Relaxed structures: CdO

In CdO, one Cd atom in 16 was replaced by As, Pd or Ta. All runs used one cell of 32 atoms, in which the atoms and the lattice relaxed.

As substituting for Cd in CdO (Fm-3m), 1 in 16, relaxed in r2SCAN:
{"group": "R3m", "cell": {"a": 13.375, "c": 8.226}, "sites": [["As", "3a", 0, 0, 0.0376], ["Cd", "9b", 0.0029, 0.5015, 0.9991], ["Cd", "9b", 0.0817, 0.1634, 0.6768], ["Cd", "9b", 0.1709, 0.0854, 0.3457], ["Cd", "18c", 0.0842, 0.4139, 0.6625], ["O", "3a", 0, 0, 0.5063], ["O", "9b", 0.0005, 0.5003, 0.5024], ["O", "9b", 0.0685, 0.1371, 0.1543], ["O", "9b", 0.1813, 0.0907, 0.8247], ["O", "18c", 0.0833, 0.4138, 0.1619]]}

As substituting for Cd in CdO (Fm-3m), 1 in 16, relaxed in PBEsol:
{"group": "R3m", "cell": {"a": 13.321, "c": 8.18}, "sites": [["As", "3a", 0, 0, 0.03], ["Cd", "9b", 0.0018, 0.5009, 0.0001], ["Cd", "9b", 0.082, 0.164, 0.6757], ["Cd", "9b", 0.17, 0.085, 0.3439], ["Cd", "18c", 0.0839, 0.4144, 0.6641], ["O", "3a", 0, 0, 0.5056], ["O", "9b", 0.0004, 0.5002, 0.5026], ["O", "9b", 0.0693, 0.1386, 0.1523], ["O", "9b", 0.1792, 0.0896, 0.8269], ["O", "18c", 0.0836, 0.4144, 0.1624]]}

As substituting for Cd in CdO (Fm-3m), 1 in 16, relaxed in r2SCAN+D3(BJ)-ATM:
{"group": "R3m", "cell": {"a": 13.336, "c": 8.199}, "sites": [["As", "3a", 0, 0, 0.0366], ["Cd", "9b", 0.0031, 0.5016, 0.9998], ["Cd", "9b", 0.0818, 0.1635, 0.6774], ["Cd", "9b", 0.1707, 0.0853, 0.3462], ["Cd", "18c", 0.0842, 0.4141, 0.6637], ["O", "3a", 0, 0, 0.5063], ["O", "9b", 0.0003, 0.5001, 0.5036], ["O", "9b", 0.0687, 0.1374, 0.1544], ["O", "9b", 0.181, 0.0905, 0.8257], ["O", "18c", 0.0834, 0.414, 0.1631]]}

Pd substituting for Cd in CdO (Fm-3m), 1 in 16, relaxed in r2SCAN:
{"group": "Im-3m", "cell": {"a": 9.393}, "sites": [["Cd", "6b", 0, 0, 0.5], ["Cd", "24h", 0, 0.2491, 0.2491], ["O", "8c", 0.25, 0.25, 0.25], ["O", "12d", 0, 0.25, 0.5], ["O", "12e", 0, 0, 0.2439], ["Pd", "2a", 0, 0, 0]]}

Pd substituting for Cd in CdO (Fm-3m), 1 in 16, relaxed in PBEsol:
{"group": "Im-3m", "cell": {"a": 9.365}, "sites": [["Cd", "6b", 0, 0, 0.5], ["Cd", "24h", 0, 0.2492, 0.2492], ["O", "8c", 0.25, 0.25, 0.25], ["O", "12d", 0, 0.25, 0.5], ["O", "12e", 0, 0, 0.2338], ["Pd", "2a", 0, 0, 0]]}

Pd substituting for Cd in CdO (Fm-3m), 1 in 16, relaxed in r2SCAN+D3(BJ)-ATM:
{"group": "Im-3m", "cell": {"a": 9.368}, "sites": [["Cd", "6b", 0, 0, 0.5], ["Cd", "24h", 0, 0.2491, 0.2491], ["O", "8c", 0.25, 0.25, 0.25], ["O", "12d", 0, 0.25, 0.5], ["O", "12e", 0, 0, 0.2441], ["Pd", "2a", 0, 0, 0]]}

Ta substituting for Cd in CdO (Fm-3m), 1 in 16, relaxed in r2SCAN:
{"group": "Im-3m", "cell": {"a": 9.501}, "sites": [["Cd", "6b", 0, 0, 0.5], ["Cd", "24h", 0, 0.2533, 0.2533], ["O", "8c", 0.25, 0.25, 0.25], ["O", "12d", 0, 0.25, 0.5], ["O", "12e", 0, 0, 0.2126], ["Ta", "2a", 0, 0, 0]]}

Ta substituting for Cd in CdO (Fm-3m), 1 in 16, relaxed in PBEsol:
{"group": "Im-3m", "cell": {"a": 9.462}, "sites": [["Cd", "6b", 0, 0, 0.5], ["Cd", "24h", 0, 0.2533, 0.2533], ["O", "8c", 0.25, 0.25, 0.25], ["O", "12d", 0, 0.25, 0.5], ["O", "12e", 0, 0, 0.2134], ["Ta", "2a", 0, 0, 0]]}

Ta substituting for Cd in CdO (Fm-3m), 1 in 16, relaxed in r2SCAN+D3(BJ)-ATM:
{"group": "Im-3m", "cell": {"a": 9.474}, "sites": [["Cd", "6b", 0, 0, 0.5], ["Cd", "24h", 0, 0.2534, 0.2534], ["O", "8c", 0.25, 0.25, 0.25], ["O", "12d", 0, 0.25, 0.5], ["O", "12e", 0, 0, 0.213], ["Ta", "2a", 0, 0, 0]]}
